Relaxed structures: Sn2GeSe3

Shear strain was applied to Sn2GeSe3 between [11-20] and [0001]. The strain is the decrease of the right angle between them, in hundredths of a radian. Indices refer to the conventional cell of the ordered crystal (P-3m1). On the cubic axes of the simpler crystal in which Ge and Sn aren't told apart, [0001] is of the type <111> and [11-20] is of the type <110>. Only the atoms relaxed in the strained cells.

Sn2GeSe3 (P-3m1), +1.5% shear strain between [11-20] and [0001], relaxed in PBE (VASP):
{"group": "P-1", "cell": {"a": 4.182, "b": 4.182, "c": 10.304, "alpha": 90.43, "beta": 90.43, "gamma": 120.0}, "sites": [["Ge", "1b", 0, 0, 0.5], ["Se", "1a", 0, 0, 0], ["Se", "2i", 0.333, 0.6663, 0.3487], ["Sn", "2i", 0.3335, 0.6669, 0.8254]]}

Sn2GeSe3 (P-3m1), +3% shear strain between [11-20] and [0001], relaxed in PBE (VASP):
{"group": "P-1", "cell": {"a": 4.182, "b": 4.182, "c": 10.305, "alpha": 90.86, "beta": 90.86, "gamma": 119.99}, "sites": [["Ge", "1b", 0, 0, 0.5], ["Se", "1a", 0, 0, 0], ["Se", "2i", 0.3327, 0.666, 0.3487], ["Sn", "2i", 0.3338, 0.6672, 0.8254]]}

Sn2GeSe3 (P-3m1), +4.5% shear strain between [11-20] and [0001], relaxed in PBE (VASP):
{"group": "P-1", "cell": {"a": 4.183, "b": 4.183, "c": 10.306, "alpha": 91.29, "beta": 91.29, "gamma": 119.99}, "sites": [["Ge", "1b", 0, 0, 0.5], ["Se", "1a", 0, 0, 0], ["Se", "2i", 0.3326, 0.6657, 0.3487], ["Sn", "2i", 0.3337, 0.6672, 0.8254]]}
